Sc4HfZrN4 (C2/m)

Sc4HfZrN4 was modelled from Sc2ZrN2 (Immm) by replacing 50% of the Zr by Hf in an ordered pattern.

The geometry is from r2SCAN (our DFT code, 500 eV cutoff) under symmetry constraints. Values from the hybrid HSE06 (our DFT code), PBEsol (our DFT code) and the machine-learned potential PET-OMat-S follow a separate relaxation.

Computing times, on virtual CPUs of a shared AMD EPYC server
Method | k-points | One run
r2SCAN (our DFT code) | 6×6×6 | 67 s on 1 CPU
PBEsol (our DFT code) | 6×6×6 | 42 s on 1 CPU
TPSS (VASP) | 6×6×6 | not given
TM (VASP) | 6×6×6 | not given
HSE06 (our DFT code) | 6×6×6 | 79 s on 4 CPUs
PET-OMat-S | n/a | under 1 s on 1 CPU
One run is the wall time to compute the 10-atom cell from scratch, at fixed geometry with those k-points, plus any analysis of its bands, orbitals and charges, which differs between methods.

HSE06 tends to make a metal's bands too wide and its moments too large, so a GGA is often nearer to measurement. The density of states is a broadened average over interpolated bands, and can be 20% or more from the value at the Fermi level itself.

data_Sc4HfZrN4
_symmetry_space_group_name_H-M 'C2/m'
_symmetry_Int_Tables_number 12
_cell_length_a 5.511
_cell_length_b 9.778
_cell_length_c 5.511
_cell_angle_alpha 90
_cell_angle_beta 108.72
_cell_angle_gamma 90
loop_
_atom_site_label
_atom_site_fract_x
_atom_site_fract_y
_atom_site_fract_z
N1 0.246 0.1637 0.2464
Sc1 0 0.1827 0.5
Sc2 0 0.3182 0
Hf1 0 0 0
Zr1 0 0.5 0.5

Property | Method and value
Formation energy (eV/atom) | r2SCAN gives −1.693, HSE06 gives −1.605, PBEsol gives −1.653, PET-OMat-S gives −1.560
Volume per atom (Å³) | r2SCAN gives 14.06, HSE06 gives 13.96, PBEsol gives 13.75, PET-OMat-S gives 14.21
Bulk modulus (GPa) | HSE06 gives 169, PBEsol gives 166, PET-OMat-S gives 145
Density of states within 0.4 eV of E_F (states/eV per atom) | r2SCAN gives 0.45, HSE06 gives 0.37, PBEsol gives 0.47
Shear modulus (GPa) | HSE06 gives 115, PBEsol gives 110, PET-OMat-S gives 93
Debye temperature from elasticity (K) | HSE06 gives 598, PBEsol gives 584, PET-OMat-S gives 540

It has no band gap in r2SCAN, and the states at the Fermi level are mainly Sc d and Zr d. It has none in HSE06 either.

At 0 K, r2SCAN finds no imaginary vibration at the zone centre.